Relaxed structures: BaZnSi

In BaZnSi, every Ba atom was replaced by Sr or La. Each began in the structure of BaZnSi, and the atoms and the lattice relaxed within its symmetry.

BaZnSi (P63/mmc), relaxed in optB86b-vdW (VASP):
{"group": "P6_3/mmc", "cell": {"a": 4.35, "c": 9.692}, "sites": [["Ba", "2a", 0, 0, 0], ["Si", "2d", "1/3", "2/3", 0.75], ["Zn", "2c", "1/3", "2/3", 0.25]]}

BaZnSi (P63/mmc), relaxed in r2SCAN+D4 (VASP):
{"group": "P6_3/mmc", "cell": {"a": 4.342, "c": 9.781}, "sites": [["Ba", "2a", 0, 0, 0], ["Si", "2d", "1/3", "2/3", 0.75], ["Zn", "2c", "1/3", "2/3", 0.25]]}

BaZnSi (P63/mmc), relaxed in TM (VASP):
{"group": "P6_3/mmc", "cell": {"a": 4.314, "c": 9.68}, "sites": [["Ba", "2a", 0, 0, 0], ["Si", "2d", "1/3", "2/3", 0.75], ["Zn", "2c", "1/3", "2/3", 0.25]]}

BaZnSi (P63/mmc), relaxed in HSE12s (our DFT code):
{"group": "P6_3/mmc", "cell": {"a": 4.412, "c": 9.72}, "sites": [["Ba", "2a", 0, 0, 0], ["Si", "2d", "1/3", "2/3", 0.75], ["Zn", "2c", "1/3", "2/3", 0.25]]}

SrZnSi (P63/mmc), relaxed in optB86b-vdW (VASP):
{"group": "P6_3/mmc", "cell": {"a": 4.281, "c": 8.913}, "sites": [["Si", "2d", "1/3", "2/3", 0.75], ["Sr", "2a", 0, 0, 0], ["Zn", "2c", "1/3", "2/3", 0.25]]}

SrZnSi (P63/mmc), relaxed in r2SCAN+D4 (VASP):
{"group": "P6_3/mmc", "cell": {"a": 4.266, "c": 8.997}, "sites": [["Si", "2d", "1/3", "2/3", 0.75], ["Sr", "2a", 0, 0, 0], ["Zn", "2c", "1/3", "2/3", 0.25]]}

SrZnSi (P63/mmc), relaxed in TM (VASP):
{"group": "P6_3/mmc", "cell": {"a": 4.253, "c": 8.88}, "sites": [["Si", "2d", "1/3", "2/3", 0.75], ["Sr", "2a", 0, 0, 0], ["Zn", "2c", "1/3", "2/3", 0.25]]}

LaZnSi (P63/mmc), relaxed in optB86b-vdW (VASP):
{"group": "P6_3/mmc", "cell": {"a": 4.204, "c": 8.697}, "sites": [["La", "2a", 0, 0, 0], ["Si", "2d", "1/3", "2/3", 0.75], ["Zn", "2c", "1/3", "2/3", 0.25]]}

LaZnSi (P63/mmc), relaxed in r2SCAN+D4 (VASP):
{"group": "P6_3/mmc", "cell": {"a": 4.189, "c": 8.807}, "sites": [["La", "2a", 0, 0, 0], ["Si", "2d", "1/3", "2/3", 0.75], ["Zn", "2c", "1/3", "2/3", 0.25]]}

LaZnSi (P63/mmc), relaxed in TM (VASP):
{"group": "P6_3/mmc", "cell": {"a": 4.186, "c": 8.647}, "sites": [["La", "2a", 0, 0, 0], ["Si", "2d", "1/3", "2/3", 0.75], ["Zn", "2c", "1/3", "2/3", 0.25]]}

LaZnSi (P63/mmc), relaxed in HSE06 (our DFT code):
{"group": "P6_3/mmc", "cell": {"a": 4.222, "c": 8.776}, "sites": [["La", "2a", 0, 0, 0], ["Si", "2d", "1/3", "2/3", 0.75], ["Zn", "2c", "1/3", "2/3", 0.25]]}

LaZnSi (P63/mmc), relaxed in HSE12s (our DFT code):
{"group": "P6_3/mmc", "cell": {"a": 4.234, "c": 8.779}, "sites": [["La", "2a", 0, 0, 0], ["Si", "2d", "1/3", "2/3", 0.75], ["Zn", "2c", "1/3", "2/3", 0.25]]}

SrZnSi (P63/mmc), held on the lattice of BaZnSi, relaxed in r2SCAN (our DFT code):
{"group": "P6_3/mmc", "cell": {"a": 4.353, "c": 9.836}, "sites": [["Si", "2d", "1/3", "2/3", 0.75], ["Sr", "2a", 0, 0, 0], ["Zn", "2c", "1/3", "2/3", 0.25]]}

SrZnSi (P63/mmc), held on the lattice of BaZnSi, relaxed in optB86b-vdW (VASP):
{"group": "P6_3/mmc", "cell": {"a": 4.349, "c": 9.69}, "sites": [["Si", "2d", "1/3", "2/3", 0.75], ["Sr", "2a", 0, 0, 0], ["Zn", "2c", "1/3", "2/3", 0.25]]}

SrZnSi (P63/mmc), held on the lattice of BaZnSi, relaxed in r2SCAN+D4 (VASP):
{"group": "P6_3/mmc", "cell": {"a": 4.342, "c": 9.781}, "sites": [["Si", "2d", "1/3", "2/3", 0.75], ["Sr", "2a", 0, 0, 0], ["Zn", "2c", "1/3", "2/3", 0.25]]}

SrZnSi (P63/mmc), held on the lattice of BaZnSi, relaxed in TM (VASP):
{"group": "P6_3/mmc", "cell": {"a": 4.314, "c": 9.673}, "sites": [["Si", "2d", "1/3", "2/3", 0.75], ["Sr", "2a", 0, 0, 0], ["Zn", "2c", "1/3", "2/3", 0.25]]}

SrZnSi (P63/mmc), held on the lattice of BaZnSi, relaxed in HSE06 (our DFT code):
{"group": "P6_3/mmc", "cell": {"a": 4.402, "c": 9.714}, "sites": [["Si", "2d", "1/3", "2/3", 0.75], ["Sr", "2a", 0, 0, 0], ["Zn", "2c", "1/3", "2/3", 0.25]]}

SrZnSi (P63/mmc), held on the lattice of BaZnSi, relaxed in HSE12s (our DFT code):
{"group": "P6_3/mmc", "cell": {"a": 4.412, "c": 9.72}, "sites": [["Si", "2d", "1/3", "2/3", 0.75], ["Sr", "2a", 0, 0, 0], ["Zn", "2c", "1/3", "2/3", 0.25]]}
